Magnetic moments of Co5CrO8 (R-3m)

The starting structure is that of Co5SbO8 (R-3m), with Sb replaced by Cr.

VASP relaxed the atoms and the lattice in PBE+U, with PBE PAW potentials (O, Cr_pv, Co), a 520 eV cutoff, Gaussian smearing of 0.05 eV, U = 3.7 eV on Cr d, U = 3.32 eV on Co d and 5×5×5 k-points along the computed cell's own vectors. r2SCAN was run once at that geometry, with no U, from the same starting spins. Its potential for Cr has the 3p shell in the core. The spins are collinear and spin–orbit coupling is left out, so no moment has an orbital part. An atom's moment is the part within a sphere round it, so the atoms' moments needn't add up to the cell's. In a test, such moments on V to Ni lay typically 0.2 to 0.4 μB from measured ordered moments. In a test, a search of spin orders like the one below ended with antiparallel spins for three in four known antiferromagnets, and with parallel ones for seven in eight ferromagnets.

Computing times, on virtual CPUs of a shared Intel Xeon server
Method | k-points | Work | Runs | Total CPU time
PBE+U (VASP) | 5×5×5 | 1 cell of 28 atoms, relaxed | 20 | 8.3 h
r2SCAN (VASP) | 5×5×5 | 1 cell of 28 atoms, fixed geometry | 1 | 84 min
A total includes any relaxation, mostly from another method's geometry, and further runs for band edges, spin states, other properties or references, whose cells and meshes can differ.

The PBE+U formation energy is against the pure elements, each relaxed by the same method but with no U on Cr or Co. It includes the fitted corrections of Wang et al. (2021) that the Materials Project uses: −0.687 eV for each O, −1.999 eV for each Cr and −1.638 eV for each Co. In a test on known compounds, such values lay typically 0.05 eV per atom from measured enthalpies, and over 0.18 in one case of ten. It doesn't show whether the crystal is stable against other compounds.

The crystal is trigonal (R-3m). Its 28-atom cell in POSCAR format:
Co5CrO8
1.0
2.8994 -5.0219 0
2.8994 5.0219 0
0 3.348 9.5354
O Cr Co
16 2 10
Direct
0.1057 0.8943 0.8637
0.1057 0.3477 0.8637
0.6523 0.8943 0.8637
0.3818 0.6182 0.1454
0.1182 0.8818 0.3546
0.3943 0.1523 0.6363
0.8477 0.6057 0.6363
0.3943 0.6057 0.6363
0.6057 0.3943 0.3637
0.6057 0.8477 0.3637
0.1523 0.3943 0.3637
0.8818 0.1182 0.6454
0.6182 0.3818 0.8546
0.8943 0.6523 0.1363
0.3477 0.1057 0.1363
0.8943 0.1057 0.1363
0 0 0
0.5 0.5 0.5
0.312 0.688 0.9361
0.25 0.75 0.25
0.75 0.75 0.25
0.25 0.25 0.25
0.188 0.812 0.5639
0.812 0.188 0.4361
0.75 0.25 0.75
0.25 0.25 0.75
0.75 0.75 0.75
0.688 0.312 0.0639

Spin moments in μB, in the same order of atoms:
PBE+U: −0.05 −0.05 −0.05 −0.03 0.03 0.05 0.05 0.05 0.05 0.05 0.05 0.03 −0.03 −0.05 −0.05 −0.05 2.90 −2.90 −2.66 0.00 0.00 0.00 2.66 2.66 0.00 0.00 0.00 −2.66
r2SCAN: −0.06 −0.06 −0.06 −0.04 0.04 0.06 0.06 0.06 0.06 0.06 0.06 0.04 −0.04 −0.06 −0.06 −0.06 2.81 −2.81 −2.58 0.00 0.00 0.00 2.58 2.58 0.00 0.00 0.00 −2.58

Net spin moment of the 28-atom cell: PBE+U gives 0.00 μB, r2SCAN gives 0.00 μB
Formation energy: PBE+U gives −1.568 eV/atom
Volume: PBE+U gives 9.92 Å³ per atom

In PBE+U the state given has antiparallel spins that cancel, and a gap at the computed k-points. Its spins started with sizes of 4 μB on Cr and 0.6 μB on some of the Co. The cell was doubled to hold this order. The crystal was first relaxed from a start with parallel spins, and two other patterns of signs were then tried at that geometry. The lower lay 9 meV per atom of Co or Cr below the first state, so it was relaxed in its turn and is the one given. The first had parallel spins, with a net moment of 18.00 μB for this cell. So small a difference leaves the true order open. The relaxation kept the symmetry of the atoms and their starting spins. Any distortions of under 0.02 Å were then averaged out.